Relaxed structures: InGa4Sb5

In InGa4Sb5, every Sb atom was replaced by N or P. Each began in the structure of InGa4Sb5, and the atoms and the lattice relaxed within its symmetry.

InGa4Sb5 (I-4m2), relaxed in revPBE (VASP):
{"group": "I-4m2", "cell": {"a": 4.496, "c": 31.731}, "sites": [["Ga", "4e", 0, 0, 0.2013], ["Ga", "4e", 0, 0, 0.3961], ["In", "2a", 0, 0, 0], ["Sb", "2d", 0, 0.5, 0.75], ["Sb", "4f", 0, 0.5, 0.1526], ["Sb", "4f", 0, 0.5, 0.5554]]}

InGa4Sb5 (I-4m2), relaxed in LAK (VASP):
{"group": "I-4m2", "cell": {"a": 4.496, "c": 31.746}, "sites": [["Ga", "4e", 0, 0, 0.2013], ["Ga", "4e", 0, 0, 0.3959], ["In", "2a", 0, 0, 0], ["Sb", "2d", 0, 0.5, 0.75], ["Sb", "4f", 0, 0.5, 0.1527], ["Sb", "4f", 0, 0.5, 0.5556]]}

InGa4Sb5 (I-4m2), relaxed in PBE+D3 (CP2K):
{"group": "I-4m2", "cell": {"a": 4.446, "c": 31.344}, "sites": [["Ga", "4e", 0, 0, 0.2016], ["Ga", "4e", 0, 0, 0.3957], ["In", "2a", 0, 0, 0], ["Sb", "2d", 0, 0.5, 0.75], ["Sb", "4f", 0, 0.5, 0.153], ["Sb", "4f", 0, 0.5, 0.5556]]}

InGa4N5 (I-4m2), relaxed in revPBE (VASP):
{"group": "I-4m2", "cell": {"a": 3.298, "c": 23.489}, "sites": [["Ga", "4e", 0, 0, 0.2023], ["Ga", "4e", 0, 0, 0.3932], ["In", "2a", 0, 0, 0], ["N", "2d", 0, 0.5, 0.75], ["N", "4f", 0, 0.5, 0.1546], ["N", "4f", 0, 0.5, 0.5596]]}

InGa4N5 (I-4m2), relaxed in LAK (VASP):
{"group": "I-4m2", "cell": {"a": 3.28, "c": 23.4}, "sites": [["Ga", "4e", 0, 0, 0.2025], ["Ga", "4e", 0, 0, 0.3931], ["In", "2a", 0, 0, 0], ["N", "2d", 0, 0.5, 0.75], ["N", "4f", 0, 0.5, 0.1548], ["N", "4f", 0, 0.5, 0.5597]]}

InGa4N5 (I-4m2), relaxed in PBE+D3 (CP2K):
{"group": "I-4m2", "cell": {"a": 3.273, "c": 23.331}, "sites": [["Ga", "4e", 0, 0, 0.2022], ["Ga", "4e", 0, 0, 0.3931], ["In", "2a", 0, 0, 0], ["N", "2d", 0, 0.5, 0.75], ["N", "4f", 0, 0.5, 0.1546], ["N", "4f", 0, 0.5, 0.5598]]}

InGa4P5 (I-4m2), relaxed in revPBE (VASP):
{"group": "I-4m2", "cell": {"a": 3.976, "c": 28.256}, "sites": [["Ga", "4e", 0, 0, 0.2016], ["Ga", "4e", 0, 0, 0.3953], ["In", "2a", 0, 0, 0], ["P", "2d", 0, 0.5, 0.75], ["P", "4f", 0, 0.5, 0.1532], ["P", "4f", 0, 0.5, 0.5567]]}

InGa4P5 (I-4m2), relaxed in LAK (VASP):
{"group": "I-4m2", "cell": {"a": 3.96, "c": 28.154}, "sites": [["Ga", "4e", 0, 0, 0.2017], ["Ga", "4e", 0, 0, 0.3956], ["In", "2a", 0, 0, 0], ["P", "2d", 0, 0.5, 0.75], ["P", "4f", 0, 0.5, 0.1531], ["P", "4f", 0, 0.5, 0.5567]]}

InGa4P5 (I-4m2), relaxed in PBE+D3 (CP2K):
{"group": "I-4m2", "cell": {"a": 3.936, "c": 27.983}, "sites": [["Ga", "4e", 0, 0, 0.2015], ["Ga", "4e", 0, 0, 0.3954], ["In", "2a", 0, 0, 0], ["P", "2d", 0, 0.5, 0.75], ["P", "4f", 0, 0.5, 0.1531], ["P", "4f", 0, 0.5, 0.5567]]}
